Crystal record: ZrCrNbN3 (Imm2)

ZrCrNbN3 was derived from ZrTiNbN3 (Imm2; itself made from TiN by substitution) by replacing Ti by Cr.

The geometry is from PBEsol (VASP, 520 eV cutoff) under symmetry constraints. Values from the machine-learned potential MACE-MPA-0 follow a separate relaxation.

Computing times, on virtual CPUs of a shared server
Method | k-points | One run
PBEsol (VASP) | 13×13×13 | 5.4 min on 4 CPUs
MACE-MPA-0 | n/a | under 1 s on 1 CPU
One run is the wall time to compute the 6-atom cell from scratch, at fixed geometry with those k-points, plus any analysis of its bands, orbitals and charges, which differs between methods.

A machine-learned potential finds that this structure, once disturbed, distorts and gains at least 11 meV per atom. The density of states is a broadened average over interpolated bands, and can be 20% or more from the value at the Fermi level itself. Bulk ZrCrNbN3 was computed with parallel spins. At its relaxed geometry under PBEsol, the lower of two antiparallel starts ends within 15 meV per magnetic atom, so the true order is left open.

The crystal is orthorhombic (Imm2). Its primitive cell in POSCAR format:
ZrCrNbN3
1.0
3.075 0 0
0 4.3971 0
-1.5375 2.1985 4.5906
N Cr Zr Nb
3 1 1 1
Direct
0.3469 0.1531 0.6937
0.9968 0.5032 0.9935
0.6567 0.8433 0.3134
0.9982 0.0018 0.9964
0.6657 0.3343 0.3314
0.3358 0.6642 0.6715

At 0 K, MACE-MPA-0 finds it unstable, with imaginary vibration in a supercell of 48 atoms (down to 42i cm⁻¹).

Property | PBEsol | MACE-MPA-0
Formation energy (eV/atom) | −1.209 | −1.011
Spin moment per atom (μB) | 0.34 | n/a
Volume per atom (Å³) | 10.34 | 10.74
Bulk modulus (GPa) | n/a | 220
Density of states at E_F (states/eV per atom) | 0.45 | n/a

It has no band gap in PBEsol, and the states at the Fermi level are mainly Cr d and Nb d.